Monoclinic Sr2Ge3O8 from first principles

The starting structure is a calculated one from the Alexandria database (agm003353592).

How was it computed?
The geometry is from HSE06 (VASP, 520 eV cutoff) under symmetry constraints. Single-point runs followed with G0W0@HSE06 (VASP). Values from r2SCAN (VASP) follow a separate relaxation.

Computing times, on virtual CPUs of a shared Intel Xeon server
Method | k-points | One run
HSE06 (VASP) | 3×3×3 | 21 min on 16 CPUs
r2SCAN (VASP) | 5×5×6 | 3 min on 6 CPUs
LAK (VASP) | 5×5×6 | 5.9 min on 4 CPUs
MGGAC (VASP) | 5×5×6 | 3.8 min on 4 CPUs
B3LYP (VASP) | 3×3×3 | 5.6 min on 16 CPUs
G0W0@HSE06 (VASP) | 2×2×3 | 16 min on 16 CPUs
evGW0@r2SCAN (VASP) | 2×2×3 | 7.2 min on 16 CPUs
One run is the wall time to compute the 13-atom cell from scratch, at fixed geometry with those k-points, plus any analysis of its bands, orbitals and charges, which differs between methods. Semilocal runs correct the energies, forces and stresses of HSE06 (VASP) for a coarse k-mesh, and a single run's time leaves them out.

A machine-learned potential finds that this structure, once disturbed, distorts and gains at least 26 meV per atom. The G0W0@HSE06 gap is rough, as its basis and k-mesh aren't fully converged. The HSE06 k-mesh is coarse, which can put its gap about 0.05 eV off.

Where are the atoms?
data_Sr2Ge3O8
_symmetry_space_group_name_H-M 'C2/m'
_symmetry_Int_Tables_number 12
_cell_length_a 11.77
_cell_length_b 5.975
_cell_length_c 4.968
_cell_angle_alpha 90
_cell_angle_beta 109.92
_cell_angle_gamma 90
loop_
_atom_site_label
_atom_site_fract_x
_atom_site_fract_y
_atom_site_fract_z
O1 0.0931 0 0.397
O2 0.399 0 0.5264
O3 0.4097 0.2827 0.1179
Ge1 0 0 0
Ge2 0 0.2639 0.5
Sr1 0.7218 0 0.1692

Sr has 6 O at 2.40 to 2.65 Å; Ge has 6 O at 1.85 to 2.08 Å.

What is known of its stability?
At 0 K, the machine-learned potential MACE-MPA-0 finds it unstable against strain.

What does the calculation predict?
Method | Band gap (eV) | Formation energy (eV/atom) | Volume per atom (Å³) | Harmonic-mean electron mass (m_e)
HSE06 | 4.70 | −2.221 | 12.63 | 0.369
G0W0@HSE06 | 5.62 | n/a | n/a | n/a
r2SCAN | 3.43 | −2.352 | 12.70 | 0.371

In HSE06 the gap is indirect. The self-consistent evGW0@r2SCAN in the program VASP gives a band gap of 5.30 eV.